Relaxed structures: MgZnO2

The amount of Al in MgZnO2 was varied, by putting it in place of one Zn atom in cells of 36, 24 and 16 atoms. In each cell the atoms and the lattice relaxed.

Al substituting for Zn in MgZnO2 (P3m1), 11.1% Al, relaxed in r2SCAN (VASP):
{"group": "R3m", "cell": {"a": 9.782, "c": 15.422}, "sites": [["Al", "3a", 0, 0, 0.8894], ["Mg", "9b", 0.1105, 0.5553, 0.3919], ["Mg", "9b", 0.1107, 0.2215, 0.3901], ["Mg", "9b", 0.111, 0.2219, 0.0571], ["O", "3a", 0, 0, 0.0917], ["O", "3a", 0, 0, 0.4263], ["O", "3a", 0, 0, 0.7728], ["O", "9b", 0.1007, 0.2014, 0.9256], ["O", "9b", 0.1106, 0.2212, 0.5977], ["O", "9b", 0.1111, 0.2222, 0.2619], ["O", "18c", 0.0002, 0.3335, 0.093], ["Zn", "3a", 0, 0, 0.2207], ["Zn", "3a", 0, 0, 0.5543], ["Zn", "18c", 0.0021, 0.3352, 0.222]]}

Al substituting for Zn in MgZnO2 (P3m1), 11.1% Al, relaxed in PBEsol (Quantum ESPRESSO):
{"group": "R3m", "cell": {"a": 9.789, "c": 15.403}, "sites": [["Al", "3a", 0, 0, 0.1104], ["Mg", "9b", 0.2215, 0.1108, 0.6098], ["Mg", "9b", 0.222, 0.4439, 0.9413], ["Mg", "9b", 0.2222, 0.1111, 0.9424], ["O", "3a", 0, 0, 0.2275], ["O", "3a", 0, 0, 0.5735], ["O", "3a", 0, 0, 0.9081], ["O", "9b", 0.2028, 0.1014, 0.0746], ["O", "9b", 0.2213, 0.1106, 0.4029], ["O", "9b", 0.2222, 0.4443, 0.4054], ["O", "18c", 0.0003, 0.3335, 0.24], ["Zn", "3a", 0, 0, 0.4456], ["Zn", "3a", 0, 0, 0.7791], ["Zn", "18c", 0.002, 0.3353, 0.1114]]}

Al substituting for Zn in MgZnO2 (P3m1), 16.7% Al, relaxed in r2SCAN (VASP):
{"group": "P31m", "cell": {"a": 5.657, "c": 10.246}, "sites": [["Al", "1a", 0, 0, 0.0008], ["Mg", "3c", 0, 0.3314, 0.7469], ["Mg", "3c", 0, 0.3348, 0.2469], ["O", "1a", 0, 0, 0.1762], ["O", "1a", 0, 0, 0.6943], ["O", "2b", "1/3", "2/3", 0.1918], ["O", "2b", "1/3", "2/3", 0.6978], ["O", "3c", 0, 0.3007, 0.9447], ["O", "3c", 0, 0.3322, 0.4388], ["Zn", "1a", 0, 0, 0.5011], ["Zn", "2b", "1/3", "2/3", 0.5009], ["Zn", "2b", "1/3", "2/3", 0.9983]]}

Al substituting for Zn in MgZnO2 (P3m1), 16.7% Al, relaxed in PBEsol (Quantum ESPRESSO):
{"group": "P31m", "cell": {"a": 5.661, "c": 10.246}, "sites": [["Al", "1a", 0, 0, 0.0005], ["Mg", "3c", 0, 0.3322, 0.7462], ["Mg", "3c", 0, 0.3345, 0.2471], ["O", "1a", 0, 0, 0.1765], ["O", "1a", 0, 0, 0.6943], ["O", "2b", "1/3", "2/3", 0.1918], ["O", "2b", "1/3", "2/3", 0.6963], ["O", "3c", 0, 0.3031, 0.945], ["O", "3c", 0, 0.3319, 0.4397], ["Zn", "1a", 0, 0, 0.5014], ["Zn", "2b", "1/3", "2/3", 0.5004], ["Zn", "2b", "1/3", "2/3", 0.9992]]}

Al substituting for Zn in MgZnO2 (P3m1), 25% Al, relaxed in r2SCAN (VASP) (doubtful):
16
Lattice="-3.2655 0.0122 -5.1272 3.2655 0.0122 -5.1272 3.2655 -5.6583 0.0135" pbc="T T T"
O 1.633 -4.689 -8.256
O 0.015 -1.86 -8.244
Mg 3.255 -5.636 -7.709
Mg 1.633 -2.813 -7.683
O 3.109 -5.552 -5.697
O 1.633 -2.998 -5.666
Al 1.633 -4.706 -5.114
Zn 4.898 -4.708 -5.109
Zn -0.017 -1.878 -5.121
Zn 3.282 -1.878 -5.121
O 1.633 -4.713 -3.31
O -0.015 -1.872 -3.117
Mg 3.276 -5.648 -2.582
Mg 1.633 -2.808 -2.608
O 3.422 -5.564 -0.57
O 1.633 -2.852 -0.64

Al substituting for Zn in MgZnO2 (P3m1), 25% Al, relaxed in PBEsol (Quantum ESPRESSO):
16
Lattice="-3.2655 0.0109 -5.1334 3.2655 0.0109 -5.1334 3.2655 -5.6596 0.012" pbc="T T T"
O 1.633 -4.693 -8.266
O 0.014 -1.863 -8.265
Mg 3.259 -5.64 -7.722
Mg 1.633 -2.813 -7.698
O 3.124 -5.562 -5.701
O 1.633 -2.986 -5.672
Al 1.633 -4.709 -5.125
Zn 4.898 -4.704 -5.106
Zn -0.018 -1.882 -5.124
Zn 3.283 -1.882 -5.124
O 1.633 -4.714 -3.316
O -0.014 -1.873 -3.132
Mg 3.272 -5.651 -2.588
Mg 1.633 -2.81 -2.613
O 3.408 -5.573 -0.568
O 1.633 -2.851 -0.636
